Relaxed structures: MgTe

The amount of Ga in MgTe was varied, by putting it in place of one Mg atom in cells of 36, 16 and 8 atoms. In each cell the atoms and the lattice relaxed.

Ga substituting for Mg in MgTe (P63mc), 5.56% Ga, spin-polarized, relaxed in PBEsol (VASP):
{"group": "R3m", "cell": {"a": 13.699, "c": 22.221}, "sites": [["Ga", "3a", 0, 0, 0.4463], ["Mg", "3a", 0, 0, 0.1131], ["Mg", "3a", 0, 0, 0.7782], ["Mg", "9b", 0.1107, 0.5553, 0.279], ["Mg", "9b", 0.1108, 0.2217, 0.9455], ["Mg", "9b", 0.1108, 0.5554, 0.9459], ["Mg", "18c", 0.0006, 0.3335, 0.7788], ["Te", "3a", 0, 0, 0.3204], ["Te", "3a", 0, 0, 0.6525], ["Te", "3a", 0, 0, 0.9872], ["Te", "9b", 0.1103, 0.5552, 0.153], ["Te", "9b", 0.1108, 0.2217, 0.8199], ["Te", "9b", 0.1109, 0.5554, 0.8202], ["Te", "18c", 0.0001, 0.3336, 0.6532]]}

Ga substituting for Mg in MgTe (P63mc), 12.5% Ga, relaxed in PBEsol (VASP):
16
Lattice="4.5745 -0.0034 -7.3757 -4.5745 -0.0034 -7.3757 -4.5745 7.9142 0.0036" pbc="T T T"
Te -2.287 6.589 -12.067
Te 0.002 2.628 -11.981
Mg -2.287 1.326 -11.076
Mg -4.548 5.269 -11.095
Te -2.287 1.343 -8.284
Te 2.287 1.313 -8.31
Te -4.536 5.267 -8.296
Te -0.038 5.267 -8.296
Ga -6.862 6.585 -7.497
Mg -4.584 2.634 -7.39
Mg 0.01 2.634 -7.39
Mg -2.287 6.608 -7.35
Te -0.002 2.631 -4.606
Te -2.287 6.59 -4.563
Mg -2.287 1.299 -3.732
Mg -4.601 5.272 -3.72

Ga substituting for Mg in MgTe (P63mc), 25% Ga, relaxed in PBEsol (VASP):
8
Lattice="-2.3244 4.026 0 -2.3244 -4.026 0 0 0 14.1469" pbc="T T T"
Te -2.324 -1.342 2.748
Mg -2.324 1.342 3.559
Te -2.324 1.342 6.373
Ga -2.324 -1.342 6.912
Te -2.324 -1.342 9.661
Mg -2.324 1.342 10.453
Te -2.324 1.342 13.257
Mg -2.324 -1.342 14.093
